Relaxed structures: SnBiSbS4

Hydrostatic pressure was applied to SnBiSbS4. The atoms and the lattice relaxed at each pressure.

SnBiSbS4 (I-4m2), at 1 GPa, relaxed in PBE (Quantum ESPRESSO):
{"group": "I-4m2", "cell": {"a": 5.637, "c": 11.189}, "sites": [["Bi", "2d", 0, 0.5, 0.75], ["S", "4e", 0, 0, 0.2574], ["S", "4f", 0, 0.5, 0.0011], ["Sb", "2b", 0, 0, 0.5], ["Sn", "2a", 0, 0, 0]]}

SnBiSbS4 (I-4m2), at 2 GPa, relaxed in PBE (Quantum ESPRESSO):
{"group": "I-4m2", "cell": {"a": 5.609, "c": 11.111}, "sites": [["Bi", "2d", 0, 0.5, 0.75], ["S", "4e", 0, 0, 0.2565], ["S", "4f", 0, 0.5, 0.0026], ["Sb", "2b", 0, 0, 0.5], ["Sn", "2a", 0, 0, 0]]}

SnBiSbS4 (I-4m2), at 3 GPa, relaxed in PBE (Quantum ESPRESSO):
{"group": "I-4m2", "cell": {"a": 5.582, "c": 11.04}, "sites": [["Bi", "2d", 0, 0.5, 0.75], ["S", "4e", 0, 0, 0.2558], ["S", "4f", 0, 0.5, 0.004], ["Sb", "2b", 0, 0, 0.5], ["Sn", "2a", 0, 0, 0]]}
